Computed properties of TiW2AlCo8 (P3m1)

This crystal was derived from TiTa2NbCo8 (P3m1; itself made from NbCo2 by substitution) by replacing Nb by Al, then replacing Ta by W.

PBEsol: plane-wave DFT (GPAW), gave the structure
SevenNet-l3i5: machine-learned potential, relaxed for itself

Computing times, on virtual CPUs of a shared server
Method | k-points | One run
PBEsol (GPAW) | 8×8×4 | 9.1 min on 8 CPUs
SevenNet-l3i5 | n/a | 1 s on 1 CPU
One run is the wall time to compute the 12-atom cell from scratch, at fixed geometry with those k-points, plus any analysis of its bands, orbitals and charges, which differs between methods.

The density of states is a broadened average over interpolated bands, and can be 20% or more from the value at the Fermi level itself. The spins were started parallel, and another order may lie lower.

The crystal is trigonal (P3m1). Its primitive cell in extended XYZ format, in Å:
12
Lattice="4.6381 0 0 -2.319 4.0167 0 0 0 7.5156" pbc="T T T"
Ti 0 2.678 3.228
Co 0 0 3.772
Co 0 0 0.029
Co 3.455 0.683 1.884
Co 2.319 2.65 1.884
Co 1.183 0.683 1.884
Co -1.141 3.337 5.641
Co 0 1.36 5.641
Co 1.141 3.337 5.641
Al 0 2.678 0.423
W 2.319 1.339 4.31
W 2.319 1.339 6.998

At 0 K, SevenNet-l3i5 finds no imaginary vibration in a supercell of 48 atoms.

Property | PBEsol | SevenNet-l3i5
Formation energy (eV/atom) | −0.145 | −0.205
Spin moment per atom (μB) | 0.28 | n/a
Volume per atom (Å³) | 11.67 | 12.05
Bulk modulus (GPa) | n/a | 211
Density of states within 0.4 eV of E_F (states/eV per atom) | 1.36 | n/a

It has no band gap in PBEsol, and the states at the Fermi level are mainly Co d. The force field EAM disagrees on the volume per atom, giving 12.98 Å³.